Relaxed structures: AgIn5Se8

In AgIn5Se8, one In atom in 10 (site 2 of 2) was replaced by Zn or Pb. All runs used one cell of 28 atoms, in which the atoms and the lattice relaxed.

AgIn5Se8 (P-42m), relaxed in PBEsol (VASP):
{"group": "P-42m", "cell": {"a": 5.785, "c": 11.657}, "sites": [["Ag", "1c", 0, 0, 0.5], ["In", "1d", 0.5, 0.5, 0], ["In", "4m", 0, 0.5, 0.2557], ["Se", "4n", 0.222, 0.222, 0.1108], ["Se", "4n", 0.2766, 0.2766, 0.6127]]}

Zn substituting for In (site 2 of 2) in AgIn5Se8 (P-42m), 1 in 10, relaxed in PBEsol (VASP):
{"group": "I-4m2", "cell": {"a": 8.069, "c": 23.527}, "sites": [["Ag", "2a", 0, 0, 0], ["Ag", "2b", 0, 0, 0.5], ["In", "2c", 0, 0.5, 0.25], ["In", "16j", 0.2434, 0.2506, 0.8744], ["Se", "8i", 0, 0.2187, 0.3049], ["Se", "8i", 0, 0.2331, 0.8016], ["Se", "8i", 0, 0.276, 0.0585], ["Se", "8i", 0, 0.277, 0.5573], ["Zn", "2d", 0, 0.5, 0.75]]}

Pb substituting for In (site 2 of 2) in AgIn5Se8 (P-42m), 1 in 10, relaxed in PBEsol (VASP):
{"group": "I-4m2", "cell": {"a": 8.148, "c": 23.619}, "sites": [["Ag", "2a", 0, 0, 0], ["Ag", "2b", 0, 0, 0.5], ["In", "2c", 0, 0.5, 0.25], ["In", "16j", 0.2442, 0.2498, 0.1206], ["Pb", "2d", 0, 0.5, 0.75], ["Se", "8i", 0, 0.1956, 0.8092], ["Se", "8i", 0, 0.2248, 0.3072], ["Se", "8i", 0, 0.2757, 0.5576], ["Se", "8i", 0, 0.2822, 0.053]]}
